Relaxed structures: Ge

Hydrostatic pressure was applied to Ge. The atoms and the lattice relaxed at each pressure.

Ge (P63/mmc), at 1.5 GPa, relaxed in PBE (GPAW):
{"group": "P6_3/mmc", "cell": {"a": 4.042, "c": 13.244}, "sites": [["Ge", "4e", 0, 0, 0.0932], ["Ge", "4f", "1/3", "2/3", 0.1559]]}

Ge (P63/mmc), at 3 GPa, relaxed in PBE (GPAW):
{"group": "P6_3/mmc", "cell": {"a": 4.012, "c": 13.158}, "sites": [["Ge", "4e", 0, 0, 0.0932], ["Ge", "4f", "1/3", "2/3", 0.1559]]}

Ge (P63/mmc), at 6 GPa, relaxed in PBE (GPAW):
{"group": "P6_3/mmc", "cell": {"a": 3.96, "c": 12.989}, "sites": [["Ge", "4e", 0, 0, 0.0933], ["Ge", "4f", "1/3", "2/3", 0.1559]]}
